Relaxed structures: CuSi2P3

In CuSi2P3, one P atom in 12 (next to 4 Si) was replaced by Ge, As or Se. All runs used one cell of 24 atoms, in which the atoms and the lattice relaxed.

CuSi2P3 (P3m1), relaxed in PBE (GPAW):
{"group": "P3m1", "cell": {"a": 3.753, "c": 9.095}, "sites": [["Cu", "1b", "1/3", "2/3", 0.2657], ["P", "1a", 0, 0, 0.3274], ["P", "1b", "1/3", "2/3", 0.009], ["P", "1c", "2/3", "1/3", 0.6648], ["Si", "1a", 0, 0, 0.5665], ["Si", "1c", "2/3", "1/3", 0.9167]]}

Ge substituting for P (next to 4 Si) in CuSi2P3 (P3m1), 1 in 12, relaxed in PBE (GPAW):
{"group": "P3m1", "cell": {"a": 7.502, "c": 9.23}, "sites": [["Cu", "1b", "1/3", "2/3", 0.2518], ["Cu", "3d", 0.3337, 0.1669, 0.2684], ["Ge", "1a", 0, 0, 0.6676], ["P", "1b", "1/3", "2/3", 0.0028], ["P", "1c", "2/3", "1/3", 0.333], ["P", "3d", 0.0021, 0.501, 0.6642], ["P", "3d", 0.1695, 0.3389, 0.3257], ["P", "3d", 0.3362, 0.1681, 0.0142], ["Si", "1a", 0, 0, 0.9243], ["Si", "1c", "2/3", "1/3", 0.5678], ["Si", "3d", 0.1681, 0.3362, 0.5633], ["Si", "3d", 0.5012, 0.0023, 0.9151]]}

As substituting for P (next to 4 Si) in CuSi2P3 (P3m1), 1 in 12, relaxed in PBE (GPAW):
{"group": "P3m1", "cell": {"a": 7.533, "c": 9.151}, "sites": [["As", "1a", 0, 0, 0.6651], ["Cu", "1b", "1/3", "2/3", 0.2611], ["Cu", "3d", 0.3353, 0.1677, 0.2673], ["P", "1b", "1/3", "2/3", 0.0071], ["P", "1c", "2/3", "1/3", 0.3325], ["P", "3d", 0.0013, 0.5006, 0.665], ["P", "3d", 0.1673, 0.3345, 0.3238], ["P", "3d", 0.3357, 0.1678, 0.0115], ["Si", "1a", 0, 0, 0.9267], ["Si", "1c", "2/3", "1/3", 0.5699], ["Si", "3d", 0, 0.5, 0.9168], ["Si", "3d", 0.1727, 0.3453, 0.5614]]}

Se substituting for P (next to 4 Si) in CuSi2P3 (P3m1), 1 in 12, relaxed in PBE (GPAW):
{"group": "P3m1", "cell": {"a": 7.594, "c": 9.077}, "sites": [["Cu", "1b", "1/3", "2/3", 0.2743], ["Cu", "3d", 0.3376, 0.1688, 0.2661], ["P", "1b", "1/3", "2/3", 0.0125], ["P", "1c", "2/3", "1/3", 0.334], ["P", "3d", 0.0018, 0.5009, 0.6654], ["P", "3d", 0.1647, 0.3294, 0.3217], ["P", "3d", 0.3344, 0.1672, 0.0082], ["Se", "1a", 0, 0, 0.6624], ["Si", "1a", 0, 0, 0.9262], ["Si", "1c", "2/3", "1/3", 0.5745], ["Si", "3d", 0.0024, 0.5012, 0.9187], ["Si", "3d", 0.1849, 0.3699, 0.5588]]}
